Orthorhombic RbMnPdF5 from first principles

The starting structure is that of CsPdNiF5 (Imma), with Ni replaced by Mn, and Cs replaced by Rb.

Method
VASP relaxed the atoms and the lattice in PBE+U, with PBE PAW potentials (F, Mn_pv, Rb_sv, Pd), a 520 eV cutoff, Gaussian smearing of 0.05 eV, U = 3.9 eV on Mn d and 5×5×5 k-points along the computed cell's own vectors. r2SCAN was run once at that geometry, with no U, from the same starting spins. The spins are collinear and spin–orbit coupling is left out, so no moment has an orbital part. An atom's moment is the part within a sphere round it, so the atoms' moments needn't add up to the cell's. In a test, such moments on V to Ni lay typically 0.2 to 0.4 μB from measured ordered moments. In a test, a search of spin orders like the one below ended with antiparallel spins for three in four known antiferromagnets, and with parallel ones for seven in eight ferromagnets.

Computing times, on virtual CPUs of a shared server
Method | k-points | Work | Runs | Total CPU time
PBE+U (VASP) | 5×5×5 | 1 cell of 16 atoms, relaxed | 5 | 2.5 h
r2SCAN (VASP) | 5×5×5 | 1 cell of 16 atoms, fixed geometry | 1 | 76 min
A total includes any relaxation, mostly from another method's geometry, and further runs for band edges, spin states, other properties or references, whose cells and meshes can differ.

The PBE+U formation energy is against the pure elements, each relaxed by the same method but with no U on Mn. It includes the fitted corrections of Wang et al. (2021) that the Materials Project uses: −0.462 eV for each F and −1.668 eV for each Mn. In a test on known compounds, such values lay typically 0.05 eV per atom from measured enthalpies, and over 0.18 in one case of ten. It doesn't show whether the crystal is stable against other compounds.

Structure
The crystal is orthorhombic (Imma). Its 16-atom cell in JSON:
{"lattice_angstrom": [[-3.2603, 3.8549, 5.4314], [3.2603, -3.8549, 5.4314], [3.2603, 3.8549, -5.4314]], "species": ["F", "F", "F", "F", "F", "F", "F", "F", "F", "F", "Mn", "Mn", "Rb", "Rb", "Pd", "Pd"], "fractional": [[0.9476, 0.63, 0.8168], [0.0524, 0.8692, 0.6824], [0.6868, 0.37, 0.8176], [0.3132, 0.1308, 0.6832], [0.0524, 0.37, 0.1832], [0.9476, 0.1308, 0.3176], [0.3281, 0.0781, 0.25], [0.6719, 0.9219, 0.75], [0.6868, 0.8692, 0.3168], [0.3132, 0.63, 0.1824], [0.5, 0.0, 0.5], [0.0, 0.0, 0.0], [0.3524, 0.6024, 0.75], [0.6476, 0.3976, 0.25], [0.0, 0.0, 0.5], [0.0, 0.5, 0.0]]}

Spin moments in μB, in the same order of atoms:
PBE+U: −0.01 −0.01 0.01 0.01 −0.01 −0.01 0.00 0.00 0.01 0.01 4.64 −4.64 0.00 0.00 0.00 0.00
r2SCAN: −0.02 −0.02 0.02 0.02 −0.02 −0.02 0.00 0.00 0.02 0.02 4.56 −4.56 0.00 0.00 0.00 0.00

Results
Property | Method and value
Net spin moment of the 16-atom cell | PBE+U gives 0.00 μB, r2SCAN gives 0.00 μB
Formation energy | PBE+U gives −2.491 eV/atom
Volume | PBE+U gives 17.07 Å³ per atom

In PBE+U the state given has antiparallel spins that cancel, and a gap at the computed k-points. Its spins started with sizes of 5 μB on Mn. The crystal was first relaxed from a start with parallel spins, and one other pattern of signs was then tried at that geometry. That lay 2 meV per atom of Mn below the first state, so it was relaxed in its turn and is the one given. The first had parallel spins, with a net moment of 10.00 μB for this cell. So small a difference leaves the true order open. The relaxation kept the symmetry of the atoms and their starting spins. Any distortions of under 0.02 Å were then averaged out.